Relaxed structures: WSn3S8

The amount of In in WSn3S8 was varied, by putting it in place of one Sn atom in cells of 48 and 24 atoms. In each cell the atoms and the lattice relaxed.

In substituting for Sn in WSn3S8 (R-3m), 8.33% In, relaxed in PBE (VASP):
{"group": "C2/m", "cell": {"a": 14.786, "b": 15.075, "c": 10.51, "beta": 91.53}, "sites": [["In", "2d", 0, 0.5, 0.5], ["S", "4i", 0.0005, 0, 0.7465], ["S", "4i", 0.0017, 0.5, 0.2617], ["S", "4i", 0.2489, 0, 0.268], ["S", "4i", 0.2494, 0, 0.7297], ["S", "8j", 0.0015, 0.2534, 0.2301], ["S", "8j", 0.115, 0.135, 0.0031], ["S", "8j", 0.1151, 0.3641, 0.9979], ["S", "8j", 0.1332, 0.1124, 0.502], ["S", "8j", 0.1419, 0.3802, 0.4968], ["S", "8j", 0.248, 0.2497, 0.7509], ["Sn", "2c", 0, 0, 0.5], ["Sn", "4e", 0.25, 0.25, 0], ["Sn", "8j", 0.1219, 0.1284, 0.2572], ["Sn", "8j", 0.13, 0.3766, 0.2431], ["W", "4g", 0, 0.2438, 0], ["W", "4i", 0.2396, 0.5, 0.5119]]}

In substituting for Sn in WSn3S8 (R-3m), 16.7% In, relaxed in PBE (VASP):
{"group": "C2/m", "cell": {"a": 12.994, "b": 7.571, "c": 12.63, "beta": 108.94}, "sites": [["In", "2c", 0, 0, 0.5], ["S", "4i", 0.1144, 0, 0.3784], ["S", "4i", 0.1282, 0.5, 0.877], ["S", "4i", 0.1356, 0.5, 0.3651], ["S", "4i", 0.1369, 0, 0.8698], ["S", "8j", 0.1311, 0.2749, 0.1298], ["S", "8j", 0.1436, 0.2387, 0.6465], ["Sn", "2b", 0, 0.5, 0], ["Sn", "4e", 0.25, 0.25, 0], ["Sn", "4f", 0.25, 0.25, 0.5], ["W", "4i", 0.2424, 0, 0.7413]]}
